Crystal record: LuSc3P4 (Pm-3m)

This crystal was derived from ScP (Fm-3m) by replacing 25% of the Sc by Lu in an ordered pattern.

PBE: plane-wave DFT (VASP), gave the structure
MACE-MPA-0: machine-learned potential, relaxed for itself

Computing times, on virtual CPUs of a shared server
Method | k-points | One run
PBE (VASP) | 7×7×7 | 89 s on 1 CPU
rSCAN (VASP) | 7×7×7 | 4.7 min on 1 CPU
MACE-MPA-0 | n/a | under 1 s on 1 CPU
One run is the wall time to compute the 8-atom cell from scratch, at fixed geometry with those k-points, plus any analysis of its bands, orbitals and charges, which differs between methods.

The formation energy's elemental references include orthorhombic P.

Property | Method and value
Formation energy (eV/atom) | PBE gives −1.517, MACE-MPA-0 gives −1.517
Volume per atom (Å³) | PBE gives 19.43, MACE-MPA-0 gives 19.37
Bulk modulus (GPa) | PBE gives 96, MACE-MPA-0 gives 101
Shear modulus (GPa) | PBE gives 65, MACE-MPA-0 gives 73

It has no band gap in PBE.

At 0 K, PBE finds no imaginary vibration at the zone centre. Its PBE energy of mixing from ScP and LuP in the Fm-3m structure is +15 meV/atom.

The crystal is cubic (Pm-3m). Its primitive cell in JSON:
{"lattice_angstrom": [[5.3769, 0.0, 0.0], [0.0, -5.3769, 0.0], [0.0, 0.0, -5.3769]], "species": ["P", "P", "P", "P", "Lu", "Sc", "Sc", "Sc"], "fractional": [[0.5, 0.5, 0.5], [0.5, 0.0, 0.0], [0.0, 0.5, 0.0], [0.0, 0.0, 0.5], [0.0, 0.0, 0.0], [0.0, 0.5, 0.5], [0.5, 0.0, 0.5], [0.5, 0.5, 0.0]]}

Lu has 6 P at 2.69 Å; Sc has 6 P at 2.69 Å.